Relaxed structures: TaB2

One point defect at a time was put into strained TaB2: B vacancy; N interstitial; H interstitial. The perfect cell has 24 atoms. Its lattice was held, and the atoms relaxed.

TaB2 (P6/mmm), under +0.75% of biaxial strain in the (0001) plane, relaxed in PBE (VASP):
{"group": "P6/mmm", "cell": {"a": 3.121, "c": 3.308}, "sites": [["B", "2d", "1/3", "2/3", 0.5], ["Ta", "1a", 0, 0, 0]]}

A neutral B vacancy in TaB2 (P6/mmm), under +0.75% of biaxial strain in the (0001) plane, 24-atom cell, relaxed in PBE (VASP):
{"group": "P-6m2", "cell": {"a": 6.242, "c": 6.617}, "sites": [["B", "1b", 0, 0, 0.5], ["B", "1c", "1/3", "2/3", 0], ["B", "1d", "1/3", "2/3", 0.5], ["B", "3j", 0.3311, 0.1656, 0], ["B", "3j", 0.5009, 0.0017, 0], ["B", "3k", 0.3337, 0.1669, 0.5], ["B", "3k", 0.5003, 0.0007, 0.5], ["Ta", "2i", "2/3", "1/3", 0.2489], ["Ta", "6n", 0.1646, 0.3293, 0.2466]]}

A neutral N interstitial in TaB2 (P6/mmm), under +0.75% of biaxial strain in the (0001) plane, 24-atom cell, relaxed in PBE (VASP):
{"group": "Cmm2", "cell": {"a": 6.242, "b": 10.811, "c": 6.617}, "sites": [["B", "4e", 0, 0.0831, 0.7571], ["B", "4e", 0, 0.0832, 0.2664], ["B", "4e", 0, 0.3911, 0.7392], ["B", "4e", 0, 0.4156, 0.257], ["B", "8f", 0.2473, 0.1707, 0.7497], ["B", "8f", 0.2487, 0.3332, 0.2581], ["N", "2b", 0, 0.5, 0.8556], ["Ta", "4d", 0.234, 0, 0.0323], ["Ta", "4d", 0.2497, 0, 0.4994], ["Ta", "4e", 0, 0.2452, 0.0099], ["Ta", "4e", 0, 0.2453, 0.4954]]}

A neutral H interstitial in TaB2 (P6/mmm), under +0.75% of biaxial strain in the (0001) plane, 24-atom cell, relaxed in PBE (VASP):
{"group": "P-6m2", "cell": {"a": 6.242, "c": 6.617}, "sites": [["B", "2g", 0, 0, 0.2604], ["B", "2h", "1/3", "2/3", 0.2511], ["B", "6n", 0.3343, 0.1672, 0.2519], ["B", "6n", 0.5004, 0.0007, 0.2512], ["H", "1a", 0, 0, 0], ["Ta", "1e", "2/3", "1/3", 0], ["Ta", "1f", "2/3", "1/3", 0.5], ["Ta", "3j", 0.1709, 0.3418, 0], ["Ta", "3k", 0.1679, 0.3358, 0.5]]}
